Relaxed structures: HfZrN2

Biaxial strain was applied to HfZrN2 in the (110) plane. Positive strain is tensile. Indices refer to the conventional cell of the ordered crystal (P4/nmm). On the cubic axes of the simpler crystal in which Hf and Zr aren't told apart, (110) is of the type {100}. The atoms and the rest of the lattice relaxed, so that the only stress is the imposed one.

HfZrN2 (P4/nmm), relaxed in PBEsol (VASP):
{"group": "P4/nmm", "origin": 2, "cell": {"a": 3.195, "c": 18.132}, "sites": [["Hf", "2c", 0.25, 0.25, 0.0611], ["Hf", "2c", 0.25, 0.25, 0.8132], ["N", "2c", 0.25, 0.25, 0.1848], ["N", "2c", 0.25, 0.25, 0.4382], ["N", "2c", 0.25, 0.25, 0.6905], ["N", "2c", 0.25, 0.25, 0.9368], ["Zr", "2c", 0.25, 0.25, 0.312], ["Zr", "2c", 0.25, 0.25, 0.5639]]}

HfZrN2 (P4/nmm), -1.2% biaxial strain in the (110) plane, relaxed in PBEsol (VASP):
{"group": "Cmme", "cell": {"a": 4.464, "b": 4.542, "c": 17.914}, "sites": [["Hf", "4g", 0, 0.25, 0.1869], ["Hf", "4g", 0, 0.25, 0.9388], ["N", "4g", 0, 0.25, 0.0631], ["N", "4g", 0, 0.25, 0.3097], ["N", "4g", 0, 0.25, 0.5618], ["N", "4g", 0, 0.25, 0.815], ["Zr", "4g", 0, 0.25, 0.4362], ["Zr", "4g", 0, 0.25, 0.688]]}

HfZrN2 (P4/nmm), -2.4% biaxial strain in the (110) plane, relaxed in PBEsol (VASP):
{"group": "Cmme", "cell": {"a": 4.409, "b": 4.565, "c": 17.696}, "sites": [["Hf", "4g", 0, 0.25, 0.1869], ["Hf", "4g", 0, 0.25, 0.9387], ["N", "4g", 0, 0.25, 0.063], ["N", "4g", 0, 0.25, 0.3099], ["N", "4g", 0, 0.25, 0.5619], ["N", "4g", 0, 0.25, 0.8149], ["Zr", "4g", 0, 0.25, 0.4363], ["Zr", "4g", 0, 0.25, 0.688]]}

HfZrN2 (P4/nmm), -3.6% biaxial strain in the (110) plane, relaxed in PBEsol (VASP):
{"group": "Cmme", "cell": {"a": 4.355, "b": 4.585, "c": 17.478}, "sites": [["Hf", "4g", 0, 0.25, 0.1869], ["Hf", "4g", 0, 0.25, 0.9386], ["N", "4g", 0, 0.25, 0.0629], ["N", "4g", 0, 0.25, 0.3101], ["N", "4g", 0, 0.25, 0.562], ["N", "4g", 0, 0.25, 0.8147], ["Zr", "4g", 0, 0.25, 0.4364], ["Zr", "4g", 0, 0.25, 0.688]]}

HfZrN2 (P4/nmm), -3.6% biaxial strain in the (110) plane, other dimensions held, relaxed in PBEsol (VASP):
{"group": "Cmme", "cell": {"a": 4.355, "b": 4.518, "c": 17.478}, "sites": [["Hf", "4g", 0, 0.25, 0.1869], ["Hf", "4g", 0, 0.25, 0.9386], ["N", "4g", 0, 0.25, 0.063], ["N", "4g", 0, 0.25, 0.3101], ["N", "4g", 0, 0.25, 0.5619], ["N", "4g", 0, 0.25, 0.8147], ["Zr", "4g", 0, 0.25, 0.4363], ["Zr", "4g", 0, 0.25, 0.688]]}
